Monoclinic GdNiSi from first principles

The starting structure is that of PrPdSi (P21/c), with Pr replaced by Gd, and Pd replaced by Ni.

Method
VASP relaxed the atoms and the lattice in PBE+U, with PBE PAW potentials (Si, Ni_pv, Gd), a 520 eV cutoff, Gaussian smearing of 0.1 eV, U = 6 eV on Gd f and 3×5×4 k-points along the computed cell's own vectors. The spins are collinear and spin–orbit coupling is left out, so no moment has an orbital part. An atom's moment is the part within a sphere round it, so the atoms' moments needn't add up to the cell's.

Computing times, on virtual CPUs of a shared server
Method | k-points | Work | Runs | Total CPU time
PBE+U (VASP) | 3×5×4 | 1 cell of 24 atoms, relaxed | 4 | 48 h
A total includes any relaxation, mostly from another method's geometry, and further runs for band edges, spin states, other properties or references, whose cells and meshes can differ.

The PBE+U formation energy is against the pure elements, each relaxed by the same method, and has no fitted corrections. In a test on known compounds, such values lay typically 0.05 eV per atom from measured enthalpies, and over 0.18 in one case of ten. It doesn't show whether the crystal is stable against other compounds.

Structure
The crystal is monoclinic, P21/c (No. 14), with a = 10.368 Å, b = 5.636 Å, c = 7.427 Å, β = 92.2°. These and the sites are of the conventional cell, and the computed one has 24 atoms.

Element | Site | Position | Spin moment in PBE+U (μB)
Si | 4e | 0.4192, 0.3600, 0.0372 | −0.03
Si | 4e | 0.8594, 0.1405, 0.1272 | −0.02
Ni | 4e | 0.0515, 0.9019, 0.1610 | −0.04
Ni | 4e | 0.3296, 0.3952, 0.3214 | −0.06
Gd | 4e | 0.6320, 0.3656, 0.3278 | 6.91
Gd | 4e | 0.1392, 0.3550, 0.0324 | 6.92

Results
Property | Method and value
Net spin moment of the 24-atom cell | PBE+U gives 57.22 μB
Formation energy | PBE+U gives −0.754 eV/atom
Volume | PBE+U gives 18.07 Å³ per atom

In PBE+U the state given has parallel spins, and no gap or one of under 0.1 eV. Its spins started with sizes of 1.5 μB on Ni and 7 μB on Gd. The crystal was first relaxed from a start with the spin of Gd opposed to those of the 3d metals, and one other pattern of signs was then tried at that geometry. That ended with much the same moments as the first. An order that wasn't tried may lie lower. The relaxation kept the symmetry of the atoms and their starting spins. Any distortions of under 0.02 Å were then averaged out.